Computed properties of Y2Hf2N3 (C2/m)

The starting structure is a calculated one from the Alexandria database (agm005551368).

Structure relaxed by r2SCAN in our DFT code. Relaxed separately: PBEsol (our DFT code) and the machine-learned potential SevenNet-0.

Computing times, on virtual CPUs of a shared AMD EPYC server
Method | k-points | One run
r2SCAN (our DFT code) | 12×12×7 | 2.4 min on 1 CPU
r2SCAN (VASP) | 12×12×7 | not given
PBEsol (our DFT code) | 12×12×7 | 2 min on 1 CPU
r2SCAN+SOC (our DFT code) | 12×12×7 | 91 s on 4 CPUs
HSE06 (our DFT code) | 11×11×7 | 62 s on 12 CPUs
SevenNet-0 | n/a | under 1 s on 1 CPU
One run is the wall time to compute the 7-atom cell from scratch, at fixed geometry with those k-points, plus any analysis of its bands, orbitals and charges, which differs between methods.

The density of states is a broadened average over interpolated bands, and can be 20% or more from the value at the Fermi level itself.

data_Y2Hf2N3
_symmetry_space_group_name_H-M 'C2/m'
_symmetry_Int_Tables_number 12
_cell_length_a 11.471
_cell_length_b 3.369
_cell_length_c 5.708
_cell_angle_alpha 90
_cell_angle_beta 106.07
_cell_angle_gamma 90
loop_
_atom_site_label
_atom_site_fract_x
_atom_site_fract_y
_atom_site_fract_z
N1 0 0 0
N2 0.2521 0 0.7378
Y1 0.3818 0 0.1517
Hf1 0.1406 0 0.3482

At 0 K, PBEsol finds no imaginary vibration at the zone centre.

Property | r2SCAN | PBEsol | SevenNet-0
Formation energy (eV/atom) | −1.681 | −1.639 | −1.524
Volume per atom (Å³) | 15.14 | 14.80 | 15.33
Bulk modulus (GPa) | n/a | 167 | 164
Density of states at E_F (states/eV per atom) | 0.31 | 0.33 | n/a
Shear modulus (GPa) | n/a | 113 | 65
Debye temperature from elasticity (K) | n/a | 469 | 361
Highest phonon at Γ (cm⁻¹) | n/a | 562 | 492

It has no band gap in r2SCAN, and the states at the Fermi level are mainly Hf d and Y d. It has none in HSE06 either.